Relaxed structures: Co3Si2

One point defect at a time was put into Co3Si2: Si vacancy (8-fold site); Co vacancy (next to 5 Co and 6 Si). The perfect cell has 30 atoms. Its lattice was held, and the atoms relaxed.

Co3Si2 (P-6m2), spin-polarized, relaxed in r2SCAN (VASP):
{"group": "P-6m2", "cell": {"a": 3.78, "c": 4.73}, "sites": [["Co", "1b", 0, 0, 0.5], ["Co", "2h", "1/3", "2/3", 0.2405], ["Si", "1a", 0, 0, 0], ["Si", "1f", "2/3", "1/3", 0.5]]}

A neutral Si vacancy (8-fold site) in Co3Si2 (P-6m2), 30-atom cell, spin-polarized, relaxed in r2SCAN (VASP):
{"group": "P-62m", "cell": {"a": 6.547, "c": 9.46}, "sites": [["Co", "2e", 0, 0, 0.2615], ["Co", "4h", "1/3", "2/3", 0.257], ["Co", "6i", 0, 0.3339, 0.1191], ["Co", "6i", 0, 0.3375, 0.3802], ["Si", "1b", 0, 0, 0.5], ["Si", "2c", "1/3", "2/3", 0], ["Si", "2d", "1/3", "2/3", 0.5], ["Si", "6i", 0, 0.6703, 0.2159]]}

A neutral Si vacancy (8-fold site) in Co3Si2 (P-6m2), 30-atom cell, spin-polarized, relaxed in PBEsol (VASP):
{"group": "P-62m", "cell": {"a": 6.493, "c": 9.433}, "sites": [["Co", "2e", 0, 0, 0.2415], ["Co", "4h", "1/3", "2/3", 0.2455], ["Co", "6i", 0, 0.6644, 0.1209], ["Co", "6i", 0, 0.6647, 0.3805], ["Si", "1a", 0, 0, 0], ["Si", "2c", "1/3", "2/3", 0], ["Si", "2d", "1/3", "2/3", 0.5], ["Si", "6i", 0, 0.3304, 0.2756]]}

A neutral Co vacancy (next to 5 Co and 6 Si) in Co3Si2 (P-6m2), 30-atom cell, spin-polarized, relaxed in r2SCAN (VASP) (doubtful: the cells may differ in a second way, such as a distortion that only some of them made, so their differences needn't come from the stated change):
{"group": "P31m", "cell": {"a": 6.547, "c": 9.46}, "sites": [["Co", "1a", 0, 0, 0.1242], ["Co", "1a", 0, 0, 0.3818], ["Co", "1a", 0, 0, 0.6229], ["Co", "2b", "1/3", "2/3", 0.1185], ["Co", "2b", "1/3", "2/3", 0.3793], ["Co", "2b", "1/3", "2/3", 0.6219], ["Co", "2b", "1/3", "2/3", 0.8805], ["Co", "3c", 0, 0.6579, 0.7696], ["Co", "3c", 0, 0.6707, 0.2666], ["Si", "3c", 0, 0.326, 0.721], ["Si", "3c", 0, 0.3378, 0.217], ["Si", "3c", 0, 0.6576, 0.5122], ["Si", "3c", 0, 0.6885, 0.0109]]}

A neutral Co vacancy (next to 5 Co and 6 Si) in Co3Si2 (P-6m2), 30-atom cell, spin-polarized, relaxed in PBEsol (VASP):
{"group": "P31m", "cell": {"a": 6.493, "c": 9.433}, "sites": [["Co", "1a", 0, 0, 0.3734], ["Co", "1a", 0, 0, 0.6186], ["Co", "1a", 0, 0, 0.8785], ["Co", "2b", "1/3", "2/3", 0.1204], ["Co", "2b", "1/3", "2/3", 0.3789], ["Co", "2b", "1/3", "2/3", 0.6207], ["Co", "2b", "1/3", "2/3", 0.8798], ["Co", "3c", 0, 0.3302, 0.2466], ["Co", "3c", 0, 0.3337, 0.7448], ["Si", "3c", 0, 0.3207, 0.9998], ["Si", "3c", 0, 0.3335, 0.4978], ["Si", "3c", 0, 0.6643, 0.2488], ["Si", "3c", 0, 0.6672, 0.7651]]}
